Tetragonal VMn2Ge from first principles

VMn2Ge was built from VMn2Si (P4/mmm) by replacing Si by Ge.

We optimised the atoms and lattice with plane-wave PBEsol in VASP, keeping the symmetry. We then ran LDA (GPAW) on the result. For comparison we relaxed it with the machine-learned potential SevenNet-0 and TM (VASP).

Computing times, on virtual CPUs of a shared Intel Xeon server
Method | k-points | One run
PBEsol (VASP) | 9×9×13 | not given
LDA (GPAW) | 9×9×13 | 2.3 min on 2 CPUs
TM (VASP) | 9×9×13 | not given
RPA@PBEsol (VASP) | n/a | not given
SevenNet-0 | n/a | under 1 s on 1 CPU
PBEsol+DMFT (w2dynamics) | 20×16×16 | not given
One run is the wall time to compute the 4-atom cell from scratch, at fixed geometry with those k-points, plus any analysis of its bands, orbitals and charges, which differs between methods. The RPA's time for a cell covers about twenty starts of its program, on the primitive cell and several k-meshes, which count as one run. DMFT's k-points and times are for primitive cells, which can have fewer atoms, and one run covers its bands and all the iterations of its loop.

The formation energy's elemental references include antiferromagnetic fcc Mn. The Fermi velocity is from interpolated bands, which at times puts it 10 to 20% too low. TM is Tao and Mo's meta-GGA, which comes from an expansion of the density matrix. The density of states is a broadened average over interpolated bands, and can be 20% or more from the value at the Fermi level itself. Bulk VMn2Ge was computed with parallel spins. At its relaxed geometry under PBEsol, the lower of two antiparallel starts ends within 15 meV per magnetic atom, so the true order is left open.

The crystal is tetragonal (P4/mmm). Its primitive cell in JSON:
{"lattice_angstrom": [[-3.9643, 0.0, 0.0], [0.0, -3.9643, 0.0], [0.0, 0.0, 2.9471]], "species": ["Ge", "V", "Mn", "Mn"], "fractional": [[0.5, 0.5, 0.0], [0.0, 0.0, 0.0], [0.0, 0.5, 0.5], [0.5, 0.0, 0.5]]}

Property | PBEsol | SevenNet-0 | TM | LDA
Formation energy (eV/atom) | −0.291 | −0.219 | −0.341 | n/a
Spin moment per atom (μB) | 0.24 | n/a | 0.25 | 0.21
Volume per atom (Å³) | 11.58 | 12.38 | 11.72 | n/a
Bulk modulus (GPa) | n/a | 154 | n/a | n/a
Density of states at E_F (states/eV per atom) | 0.72 | n/a | 0.52 | 0.86
Mean Fermi velocity (10⁵ m/s) | 2.3 | n/a | 2.6 | 2.3

It has no band gap in PBEsol, and the states at the Fermi level are mainly Mn d. r2SCAN in the program VASP has no result, as it relaxes the crystal to another structure. Dynamical mean-field theory (PBEsol+DMFT in w2dynamics; U = 6 eV and J = 0.76 eV on Mn d; U = 4.9 eV and J = 0.64 eV on V d) describes the paramagnet at 600 K. Such results depend on U and J. The paramagnet is a Fermi liquid. It has a mass enhancement of 1.7 and no large unscreened d moment.

At 0 K, SevenNet-0 finds a vibration that is very soft or unstable. The RPA's numerical error is about 5 meV per atom in a crystal with a clear gap and 15 in one without (40 in a magnetic metal), or at times three times that, so it doesn't resolve smaller differences. Its formation energies count from magnetic elements whose own energies can be 0.1 to 0.2 eV per atom off. In RPA@PBEsol (VASP), at the PBEsol geometry and so with some strain energy, this crystal's formation energy from the elements is −0.238 eV/atom.